Relaxed structures: LaScSb

Films of LaScSb with (100) faces were cut to different thicknesses. Each has the bulk's composition, and bare surfaces. Indices refer to the conventional cell of the ordered crystal (I4/mmm). The in-plane lattice was held at the bulk's, and all atoms relaxed.

The (100) surface of LaScSb (I4/mmm), 4.5 Å film, relaxed in PBEsol:
12
Lattice="16.5082 0 0 0 4.4824 0 0 0 15.2413" pbc="T T F"
Sc 8.254 0 6.393
La 5.325 2.241 6.474
La 11.183 2.241 6.474
Sc 0 0 6.589
Sb 2.019 2.241 6.726
Sb 14.49 2.241 6.726
Sb 6.235 0 8.515
Sb 10.273 0 8.515
Sc 8.254 2.241 8.653
La 2.929 0 8.767
La 13.579 0 8.767
Sc 0 2.241 8.848

The (100) surface of LaScSb (I4/mmm), 6.7 Å film, relaxed in PBEsol:
18
Lattice="16.5082 0 0 0 4.4824 0 0 0 17.4826" pbc="T T F"
Sc 0 0 6.339
Sb 1.989 2.241 6.517
Sb 14.519 2.241 6.517
Sc 8.254 0 6.594
La 5.333 2.241 6.604
La 11.176 2.241 6.604
La 2.871 0 8.741
Sb 6.188 0 8.741
Sb 10.32 0 8.741
La 13.637 0 8.741
Sc 0 2.241 8.741
Sc 8.254 2.241 8.741
Sc 8.254 0 10.889
La 5.333 2.241 10.879
La 11.176 2.241 10.879
Sb 1.989 2.241 10.965
Sb 14.519 2.241 10.965
Sc 0 0 11.143

The (100) surface of LaScSb (I4/mmm), 9.0 Å film, relaxed in PBEsol:
24
Lattice="16.5082 0 0 0 4.4824 0 0 0 19.724" pbc="T T F"
Sc 0 0 6.33
Sb 1.99 2.241 6.475
Sb 14.518 2.241 6.475
Sc 8.254 0 6.579
La 5.359 2.241 6.602
La 11.15 2.241 6.602
La 2.881 0 8.684
La 13.627 0 8.684
Sc 0 2.241 8.703
Sb 6.211 0 8.78
Sb 10.297 0 8.78
Sc 8.254 2.241 8.776
Sc 0 0 10.948
Sb 2.043 2.241 10.944
Sb 14.465 2.241 10.944
Sc 8.254 0 11.021
La 5.373 2.241 11.04
La 11.135 2.241 11.04
La 2.895 0 13.122
La 13.613 0 13.122
Sc 0 2.241 13.145
Sb 6.264 0 13.249
Sb 10.244 0 13.249
Sc 8.254 2.241 13.394
